Relaxed structures: Sr2CoTeO6

In Sr2CoTeO6, one Co atom in 4 was replaced by Fe, Ni or Sb. All runs used one cell of 40 atoms, in which the atoms and the lattice relaxed.

Sr2CoTeO6 (P21/c), spin-polarized, relaxed in r2SCAN:
{"group": "P2_1/c", "cell": {"a": 5.66, "b": 5.622, "c": 9.709, "beta": 125.53}, "sites": [["Co", "2a", 0, 0, 0], ["O", "4e", 0.2023, 0.0045, 0.2593], ["O", "4e", 0.2711, 0.7202, 0.0295], ["O", "4e", 0.312, 0.2388, 0.0292], ["Sr", "4e", 0.2531, 0.0176, 0.7501], ["Te", "2d", 0.5, 0, 0.5]]}

Sr2CoTeO6 (P21/c), spin-polarized, relaxed in PBEsol:
{"group": "P2_1/c", "cell": {"a": 5.61, "b": 5.603, "c": 9.689, "beta": 125.37}, "sites": [["Co", "2a", 0, 0, 0], ["O", "4e", 0.196, 0.0105, 0.256], ["O", "4e", 0.2593, 0.7157, 0.0304], ["O", "4e", 0.317, 0.2284, 0.0324], ["Sr", "4e", 0.2542, 0.0216, 0.7498], ["Te", "2d", 0.5, 0, 0.5]]}

Fe substituting for Co in Sr2CoTeO6 (P21/c), 1 in 4, spin-polarized, relaxed in r2SCAN:
{"group": "P-1", "cell": {"a": 7.954, "b": 7.988, "c": 9.72, "alpha": 114.14, "beta": 113.88, "gamma": 90.32}, "sites": [["Co", "1f", 0.5, 0, 0.5], ["Co", "2i", 0.2497, 0.2495, 0.9996], ["Fe", "1g", 0, 0.5, 0.5], ["O", "2i", 0.0013, 0.7438, 0.4645], ["O", "2i", 0.0233, 0.783, 0.0276], ["O", "2i", 0.1095, 0.6677, 0.7616], ["O", "2i", 0.1477, 0.0898, 0.7405], ["O", "2i", 0.2129, 0.4957, 0.9689], ["O", "2i", 0.2279, 0.0089, 0.4737], ["O", "2i", 0.2706, 0.4933, 0.5264], ["O", "2i", 0.2879, 0.0058, 0.0332], ["O", "2i", 0.3528, 0.4087, 0.2606], ["O", "2i", 0.3938, 0.8377, 0.2403], ["O", "2i", 0.4772, 0.7175, 0.9735], ["O", "2i", 0.498, 0.7539, 0.5311], ["Sr", "2i", 0.1323, 0.6355, 0.2492], ["Sr", "2i", 0.1348, 0.1299, 0.2494], ["Sr", "2i", 0.3655, 0.3681, 0.7511], ["Sr", "2i", 0.3695, 0.867, 0.7516], ["Te", "1b", 0, 0, 0.5], ["Te", "1h", 0.5, 0.5, 0.5], ["Te", "2i", 0.2502, 0.7506, 0.0004]]}

Fe substituting for Co in Sr2CoTeO6 (P21/c), 1 in 4, spin-polarized, relaxed in PBEsol:
{"group": "P-1", "cell": {"a": 7.922, "b": 7.942, "c": 9.698, "alpha": 114.11, "beta": 114.02, "gamma": 90.1}, "sites": [["Co", "1f", 0.5, 0, 0.5], ["Co", "2i", 0.2499, 0.2503, 0.0007], ["Fe", "1g", 0, 0.5, 0.5], ["O", "2i", 0.0101, 0.2962, 0.0329], ["O", "2i", 0.0111, 0.2305, 0.469], ["O", "2i", 0.0964, 0.156, 0.7441], ["O", "2i", 0.1604, 0.6013, 0.7531], ["O", "2i", 0.2054, 0.9771, 0.968], ["O", "2i", 0.2383, 0.5107, 0.47], ["O", "2i", 0.26, 0.9891, 0.5311], ["O", "2i", 0.2934, 0.5209, 0.0286], ["O", "2i", 0.3383, 0.8966, 0.2431], ["O", "2i", 0.4018, 0.3408, 0.2562], ["O", "2i", 0.4904, 0.2742, 0.5346], ["O", "2i", 0.491, 0.2059, 0.9706], ["Sr", "2i", 0.1347, 0.1356, 0.2492], ["Sr", "2i", 0.1397, 0.6348, 0.2495], ["Sr", "2i", 0.364, 0.8689, 0.7514], ["Sr", "2i", 0.3677, 0.3608, 0.7523], ["Te", "1b", 0, 0, 0.5], ["Te", "1h", 0.5, 0.5, 0.5], ["Te", "2i", 0.2495, 0.7496, 0.9991]]}

Ni substituting for Co in Sr2CoTeO6 (P21/c), 1 in 4, spin-polarized, relaxed in PBEsol:
{"group": "P-1", "cell": {"a": 7.917, "b": 7.923, "c": 9.669, "alpha": 114.08, "beta": 114.06, "gamma": 90.16}, "sites": [["Co", "1f", 0.5, 0, 0.5], ["Co", "2i", 0.2497, 0.2506, 0.0003], ["Ni", "1g", 0, 0.5, 0.5], ["O", "2i", 0.0234, 0.7384, 0.0337], ["O", "2i", 0.0439, 0.2579, 0.5304], ["O", "2i", 0.095, 0.6536, 0.7573], ["O", "2i", 0.1464, 0.088, 0.7444], ["O", "2i", 0.2287, 0.9568, 0.47], ["O", "2i", 0.238, 0.009, 0.0309], ["O", "2i", 0.2636, 0.4919, 0.9706], ["O", "2i", 0.2725, 0.5407, 0.5314], ["O", "2i", 0.3516, 0.4127, 0.2557], ["O", "2i", 0.4084, 0.8476, 0.2444], ["O", "2i", 0.457, 0.24, 0.4676], ["O", "2i", 0.478, 0.7623, 0.9682], ["Sr", "2i", 0.1103, 0.6157, 0.252], ["Sr", "2i", 0.1161, 0.1136, 0.2507], ["Sr", "2i", 0.383, 0.3884, 0.7498], ["Sr", "2i", 0.3858, 0.8825, 0.7494], ["Te", "1b", 0, 0, 0.5], ["Te", "1h", 0.5, 0.5, 0.5], ["Te", "2i", 0.2506, 0.7505, 0.0008]]}

Sb substituting for Co in Sr2CoTeO6 (P21/c), 1 in 4, spin-polarized, relaxed in r2SCAN:
{"group": "P-1", "cell": {"a": 8.04, "b": 8.085, "c": 9.871, "alpha": 114.07, "beta": 113.92, "gamma": 90.06}, "sites": [["Co", "1f", 0.5, 0, 0.5], ["Co", "2i", 0.2495, 0.2473, 0.9991], ["O", "2i", 0.0234, 0.7407, 0.032], ["O", "2i", 0.0604, 0.2544, 0.5371], ["O", "2i", 0.0911, 0.658, 0.7632], ["O", "2i", 0.1441, 0.0786, 0.7372], ["O", "2i", 0.2222, 0.9464, 0.4684], ["O", "2i", 0.2409, 0.0044, 0.03], ["O", "2i", 0.2578, 0.4969, 0.9715], ["O", "2i", 0.2815, 0.5591, 0.5358], ["O", "2i", 0.3541, 0.4131, 0.2622], ["O", "2i", 0.3993, 0.8456, 0.2399], ["O", "2i", 0.4446, 0.2518, 0.4744], ["O", "2i", 0.4725, 0.7586, 0.9682], ["Sb", "1g", 0, 0.5, 0.5], ["Sr", "2i", 0.1167, 0.6162, 0.241], ["Sr", "2i", 0.1171, 0.0982, 0.245], ["Sr", "2i", 0.399, 0.3914, 0.7605], ["Sr", "2i", 0.3999, 0.8946, 0.7559], ["Te", "1b", 0, 0, 0.5], ["Te", "1h", 0.5, 0.5, 0.5], ["Te", "2i", 0.2493, 0.7512, 0.002]]}

Sb substituting for Co in Sr2CoTeO6 (P21/c), 1 in 4, spin-polarized, relaxed in PBEsol:
{"group": "P-1", "cell": {"a": 8.026, "b": 8.027, "c": 9.821, "alpha": 114.01, "beta": 114.07, "gamma": 90.14}, "sites": [["Co", "1g", 0, 0.5, 0.5], ["Co", "2i", 0.2517, 0.2523, 0.0012], ["O", "2i", 0.0124, 0.2389, 0.032], ["O", "2i", 0.0236, 0.7404, 0.4698], ["O", "2i", 0.0967, 0.0861, 0.7452], ["O", "2i", 0.1582, 0.6535, 0.7559], ["O", "2i", 0.2077, 0.489, 0.9675], ["O", "2i", 0.2407, 0.4467, 0.4708], ["O", "2i", 0.2612, 0.057, 0.5363], ["O", "2i", 0.2922, 0.0107, 0.0334], ["O", "2i", 0.329, 0.8428, 0.243], ["O", "2i", 0.3999, 0.4221, 0.2558], ["O", "2i", 0.4806, 0.7624, 0.5405], ["O", "2i", 0.4904, 0.2593, 0.9662], ["Sb", "1f", 0.5, 0, 0.5], ["Sr", "2i", 0.1267, 0.5969, 0.244], ["Sr", "2i", 0.1268, 0.1164, 0.2411], ["Sr", "2i", 0.3553, 0.3948, 0.7565], ["Sr", "2i", 0.3604, 0.8918, 0.7606], ["Te", "1b", 0, 0, 0.5], ["Te", "1h", 0.5, 0.5, 0.5], ["Te", "2i", 0.2474, 0.749, 0.9982]]}
